Relaxed structures: Mn3CoCu2Al6

Hydrostatic pressure was applied to Mn3CoCu2Al6. The atoms and the lattice relaxed at each pressure.

Mn3CoCu2Al6 (P4/mmm), at 5 GPa, spin-polarized, relaxed in PBEsol (GPAW):
{"group": "P4/mmm", "cell": {"a": 2.792, "c": 18.635}, "sites": [["Al", "2g", 0, 0, 0.0757], ["Al", "2g", 0, 0, 0.2446], ["Al", "2g", 0, 0, 0.4165], ["Co", "1c", 0.5, 0.5, 0], ["Cu", "2h", 0.5, 0.5, 0.3307], ["Mn", "1d", 0.5, 0.5, 0.5], ["Mn", "2h", 0.5, 0.5, 0.1605]]}

Mn3CoCu2Al6 (P4/mmm), at 10 GPa, spin-polarized, relaxed in PBEsol (GPAW):
{"group": "P4/mmm", "cell": {"a": 2.776, "c": 18.325}, "sites": [["Al", "2g", 0, 0, 0.0762], ["Al", "2g", 0, 0, 0.2452], ["Al", "2g", 0, 0, 0.4171], ["Co", "1c", 0.5, 0.5, 0], ["Cu", "2h", 0.5, 0.5, 0.3313], ["Mn", "1d", 0.5, 0.5, 0.5], ["Mn", "2h", 0.5, 0.5, 0.161]]}

Mn3CoCu2Al6 (P4/mmm), at 20 GPa, spin-polarized, relaxed in PBEsol (GPAW):
{"group": "P4/mmm", "cell": {"a": 2.747, "c": 17.845}, "sites": [["Al", "2g", 0, 0, 0.0771], ["Al", "2g", 0, 0, 0.2458], ["Al", "2g", 0, 0, 0.4174], ["Co", "1c", 0.5, 0.5, 0], ["Cu", "2h", 0.5, 0.5, 0.3317], ["Mn", "1d", 0.5, 0.5, 0.5], ["Mn", "2h", 0.5, 0.5, 0.1617]]}
